Crystal record: TiCu3 (Pm-3m)

TiCu3 was modelled from TiNi3 (Pm-3m) by replacing Ni by Cu.

How was it computed?
r2SCAN: meta-GGA DFT (our DFT code), gave the structure
HSE06: hybrid DFT (our DFT code), relaxed for itself
PBEsol: plane-wave DFT (our DFT code), relaxed for itself

Computing times, on virtual CPUs of a shared AMD EPYC server
Method | k-points | One run
r2SCAN (our DFT code) | 10×10×10 | 34 s on 1 CPU
PBEsol (our DFT code) | 10×10×10 | 24 s on 1 CPU
TPSS (VASP) | 10×10×10 | not given
HSE06 (our DFT code) | 8×8×8 | 80 s on 6 CPUs
HSE12s (our DFT code) | 8×8×8 | 64 s on 6 CPUs
RPA@PBEsol (VASP) | n/a | not given
One run is the wall time to compute the 4-atom cell from scratch, at fixed geometry with those k-points, plus any analysis of its bands, orbitals and charges, which differs between methods. The RPA's time for a cell covers about twenty starts of its program, on the primitive cell and several k-meshes, which count as one run.

r2SCAN tends to overstate a metal's moments. The plasma energy is the unscreened one, from the bands' slopes on the Fermi surface, which was sampled on a fine grid of its own, and not on the k-mesh. It is not the plasmon's energy, which is shifted by transitions between bands. Among metals that have been measured, Drude fits to optical data mostly come within 10% of such values for simple and noble metals. They are up to about 40% lower for transition metals and their compounds, and lower still for strongly correlated ones. HSE06 tends to make a metal's bands too wide and its moments too large, so a GGA is often nearer to measurement. The spins were started parallel, and another order may lie lower.

What does the calculation predict?
Property | Method and value
Formation energy (eV/atom) | r2SCAN gives 0.116, PBEsol gives 0.117
Spin moment per atom (μB) | r2SCAN gives 0.40, HSE06 gives 0.61, PBEsol gives 0.22
Volume per atom (Å³) | r2SCAN gives 13.09, PBEsol gives 12.84
Drude plasma energy (mean over directions), in eV | r2SCAN gives 5.22, PBEsol gives 4.76

It has no band gap in r2SCAN, and the states at the Fermi level are mainly Ti d. It has none in HSE06 or HSE12s either. The machine-learned potential SevenNet-0 disagrees on the formation energy, giving −0.050 eV/atom.

What is known of its stability?
At 0 K, r2SCAN finds no imaginary vibration at the zone centre, though HSE06 finds it unstable against strain. In r2SCAN it is unstable against its elements. The RPA's numerical error is about 5 meV per atom in a crystal with a clear gap and 15 in one without (40 in a magnetic metal), or at times three times that, so it doesn't resolve smaller differences. In RPA@PBEsol (VASP), at the r2SCAN geometry and so with some strain energy, this crystal's formation energy from the elements is 0.109 eV/atom.

Where are the atoms?
{"space_group": "Pm-3m (No. 221)", "abc_angstrom": [3.741, 3.741, 3.741], "angles": [90, 90, 90], "sites": [["Ti", "1a", 0, 0, 0], ["Cu", "3c", 0, 0.5, 0.5]]}